Relaxed structures: ZrNi2

One point defect at a time was put into ZrNi2: Zr-on-Ni antisite; Zr vacancy; Ni-on-Zr antisite. The perfect cell has 24 atoms. Its lattice was held, and the atoms relaxed.

A neutral Zr-on-Ni antisite in ZrNi2 (Fd-3m), 24-atom cell, relaxed in PBE (VASP):
{"group": "R-3m", "cell": {"a": 9.857, "c": 12.072}, "sites": [["Ni", "9d", 0, 0.5, 0.5], ["Ni", "18f", 0, 0.2484, 0], ["Ni", "18h", 0.0855, 0.171, 0.67], ["Zr", "3b", 0, 0, 0.5], ["Zr", "6c", 0, 0, 0.1218], ["Zr", "18h", 0.0173, 0.5087, 0.8756]]}
